Relaxed structures: Ag2ZnGeS4

In Ag2ZnGeS4, every Ge atom was replaced by Si, Sn or Pb. Each began in the structure of Ag2ZnGeS4, and the atoms and the lattice relaxed within its symmetry.

Ag2ZnGeS4 (I-4), relaxed in r2SCAN (our DFT code):
{"group": "I-4", "cell": {"a": 5.743, "c": 10.416}, "sites": [["Ag", "2a", 0, 0, 0], ["Ag", "2d", 0, 0.5, 0.75], ["Ge", "2c", 0, 0.5, 0.25], ["S", "8g", 0.2102, 0.2598, 0.3725], ["Zn", "2b", 0, 0, 0.5]]}

Ag2ZnGeS4 (I-4), relaxed in HSE06 (our DFT code):
{"group": "I-4", "cell": {"a": 5.76, "c": 10.51}, "sites": [["Ag", "2a", 0, 0, 0], ["Ag", "2d", 0, 0.5, 0.75], ["Ge", "2c", 0, 0.5, 0.25], ["S", "8g", 0.209, 0.2616, 0.3718], ["Zn", "2b", 0, 0, 0.5]]}

Ag2ZnGeS4 (I-4), relaxed in HISS (our DFT code):
{"group": "I-4", "cell": {"a": 5.747, "c": 10.416}, "sites": [["Ag", "2a", 0, 0, 0], ["Ag", "2d", 0, 0.5, 0.75], ["Ge", "2c", 0, 0.5, 0.25], ["S", "8g", 0.2065, 0.262, 0.3717], ["Zn", "2b", 0, 0, 0.5]]}

Ag2ZnGeS4 (I-4), relaxed in LDA (CP2K):
{"group": "I-4", "cell": {"a": 5.579, "c": 10.412}, "sites": [["Ag", "2a", 0, 0, 0], ["Ag", "2d", 0, 0.5, 0.75], ["Ge", "2c", 0, 0.5, 0.25], ["S", "8g", 0.2171, 0.2579, 0.3729], ["Zn", "2b", 0, 0, 0.5]]}

Ag2ZnSiS4 (I-4), relaxed in r2SCAN (our DFT code):
{"group": "I-4", "cell": {"a": 5.705, "c": 10.211}, "sites": [["Ag", "2a", 0, 0, 0], ["Ag", "2d", 0, 0.5, 0.75], ["S", "8g", 0.2021, 0.2672, 0.3689], ["Si", "2c", 0, 0.5, 0.25], ["Zn", "2b", 0, 0, 0.5]]}

Ag2ZnSiS4 (I-4), relaxed in HISS (our DFT code):
{"group": "I-4", "cell": {"a": 5.71, "c": 10.225}, "sites": [["Ag", "2a", 0, 0, 0], ["Ag", "2d", 0, 0.5, 0.75], ["S", "8g", 0.1993, 0.2687, 0.3684], ["Si", "2c", 0, 0.5, 0.25], ["Zn", "2b", 0, 0, 0.5]]}

Ag2ZnSnS4 (I-4), relaxed in r2SCAN (our DFT code):
{"group": "I-4", "cell": {"a": 5.818, "c": 10.862}, "sites": [["Ag", "2a", 0, 0, 0], ["Ag", "2d", 0, 0.5, 0.75], ["S", "8g", 0.2239, 0.2447, 0.3787], ["Sn", "2c", 0, 0.5, 0.25], ["Zn", "2b", 0, 0, 0.5]]}

Ag2ZnSnS4 (I-4), relaxed in HISS (our DFT code):
{"group": "I-4", "cell": {"a": 5.821, "c": 10.846}, "sites": [["Ag", "2a", 0, 0, 0], ["Ag", "2d", 0, 0.5, 0.75], ["S", "8g", 0.2195, 0.2474, 0.3775], ["Sn", "2c", 0, 0.5, 0.25], ["Zn", "2b", 0, 0, 0.5]]}

Ag2ZnPbS4 (I-4), relaxed in PBEsol (our DFT code):
{"group": "I-4", "cell": {"a": 5.743, "c": 11.152}, "sites": [["Ag", "2a", 0, 0, 0], ["Ag", "2d", 0, 0.5, 0.75], ["Pb", "2c", 0, 0.5, 0.25], ["S", "8g", 0.2329, 0.7579, 0.6162], ["Zn", "2b", 0, 0, 0.5]]}

Ag2ZnPbS4 (I-4), relaxed in HSE06 (our DFT code):
{"group": "I-4", "cell": {"a": 5.863, "c": 11.151}, "sites": [["Ag", "2a", 0, 0, 0], ["Ag", "2d", 0, 0.5, 0.75], ["Pb", "2c", 0, 0.5, 0.25], ["S", "8g", 0.2308, 0.2391, 0.3812], ["Zn", "2b", 0, 0, 0.5]]}

Ag2ZnPbS4 (I-4), relaxed in HISS (our DFT code):
{"group": "I-4", "cell": {"a": 5.848, "c": 11.04}, "sites": [["Ag", "2a", 0, 0, 0], ["Ag", "2d", 0, 0.5, 0.75], ["Pb", "2c", 0, 0.5, 0.25], ["S", "8g", 0.2274, 0.2402, 0.3807], ["Zn", "2b", 0, 0, 0.5]]}

Ag2ZnPbS4 (I-4), relaxed in LDA (CP2K):
{"group": "I-4", "cell": {"a": 5.684, "c": 11.001}, "sites": [["Ag", "2a", 0, 0, 0], ["Ag", "2d", 0, 0.5, 0.75], ["Pb", "2c", 0, 0.5, 0.25], ["S", "8g", 0.2352, 0.7602, 0.6172], ["Zn", "2b", 0, 0, 0.5]]}

Ag2ZnSiS4 (I-4), held on the lattice of Ag2ZnGeS4, relaxed in r2SCAN (our DFT code):
{"group": "I-4", "cell": {"a": 5.743, "c": 10.416}, "sites": [["Ag", "2a", 0, 0, 0], ["Ag", "2d", 0, 0.5, 0.75], ["S", "8g", 0.2006, 0.2679, 0.3684], ["Si", "2c", 0, 0.5, 0.25], ["Zn", "2b", 0, 0, 0.5]]}

Ag2ZnSiS4 (I-4), held on the lattice of Ag2ZnGeS4, relaxed in PBEsol (our DFT code):
{"group": "I-4", "cell": {"a": 5.637, "c": 10.501}, "sites": [["Ag", "2a", 0, 0, 0], ["Ag", "2d", 0, 0.5, 0.75], ["S", "8g", 0.2076, 0.2662, 0.3688], ["Si", "2c", 0, 0.5, 0.25], ["Zn", "2b", 0, 0, 0.5]]}

Ag2ZnSiS4 (I-4), held on the lattice of Ag2ZnGeS4, relaxed in HSE06 (our DFT code):
{"group": "I-4", "cell": {"a": 5.76, "c": 10.512}, "sites": [["Ag", "2a", 0, 0, 0], ["Ag", "2d", 0, 0.5, 0.75], ["S", "8g", 0.1996, 0.2695, 0.3677], ["Si", "2c", 0, 0.5, 0.25], ["Zn", "2b", 0, 0, 0.5]]}

Ag2ZnSiS4 (I-4), held on the lattice of Ag2ZnGeS4, relaxed in HISS (our DFT code):
{"group": "I-4", "cell": {"a": 5.747, "c": 10.416}, "sites": [["Ag", "2a", 0, 0, 0], ["Ag", "2d", 0, 0.5, 0.75], ["S", "8g", 0.1976, 0.2693, 0.3679], ["Si", "2c", 0, 0.5, 0.25], ["Zn", "2b", 0, 0, 0.5]]}
